Relaxed structures: NiBi2SnO6

One point defect at a time was put into NiBi2SnO6: Bi vacancy (site 1 of 2); Bi vacancy (site 2 of 2). The perfect cell has 30 atoms. Its lattice was held, and the atoms relaxed.

A neutral Bi vacancy (site 1 of 2) in NiBi2SnO6 (R3), 30-atom cell, spin-polarized, relaxed in PBEsol (VASP):
29
Lattice="-2.8366 4.9131 0 2.8366 4.9131 0 0 0 -13.9494" pbc="T T T"
Ni 0 6.551 -13.347
O 1.271 5.343 -12.323
O -1.681 6.053 -12.323
O 0.41 8.256 -12.323
Bi 0 3.275 -11.759
Sn 0 0 -10.873
O -0.368 1.807 -9.99
O 1.455 3.691 -9.99
O -1.088 4.328 -9.99
Bi 0 6.551 -9.322
Ni 0 3.275 -8.613
O 0.281 4.991 -7.725
O -1.491 7.087 -7.725
O 1.21 7.574 -7.725
Sn 0 6.551 -6.31
O -1.11 5.427 -4.888
O 1.528 6.152 -4.888
O -0.418 8.074 -4.888
Bi 0 3.275 -4.72
Ni 0 0 -3.966
Bi 0 6.551 -3.051
O 0.404 1.738 -2.972
O -1.533 3.694 -2.972
O 1.129 4.394 -2.972
Sn 0 3.275 -1.52
O -0.485 5.007 -0.512
O 1.58 6.903 -0.512
O -1.095 7.743 -0.512
Bi 0 0 -0.105

A neutral Bi vacancy (site 2 of 2) in NiBi2SnO6 (R3), 30-atom cell, spin-polarized, relaxed in PBEsol (VASP):
29
Lattice="-2.8366 4.9131 0 2.8366 4.9131 0 0 0 -13.9494" pbc="T T T"
Ni 0 6.551 -13.201
O 1.02 5.408 -12.026
O -1.499 6.239 -12.026
O 0.48 8.005 -12.026
Bi 0 3.275 -11.788
Sn 0 0 -11.127
O -0.412 1.783 -9.996
O 1.499 3.665 -9.996
O -1.087 4.378 -9.996
Bi 0 6.551 -9.662
Ni 0 3.275 -8.724
O 0.435 4.975 -7.784
O -1.582 6.962 -7.784
O 1.147 7.715 -7.784
Bi 0 0 -7.044
Sn 0 6.551 -6.375
O -1.317 5.33 -5.358
O 1.716 6.02 -5.358
O -0.399 8.302 -5.358
Bi 0 3.275 -4.567
Ni 0 0 -3.891
O 0.383 1.749 -2.934
O -1.513 3.707 -2.934
O 1.13 4.37 -2.934
Bi 0 6.551 -2.189
Sn 0 3.275 -1.401
O -0.395 5.096 -0.508
O 1.458 6.936 -0.508
O -1.063 7.62 -0.508
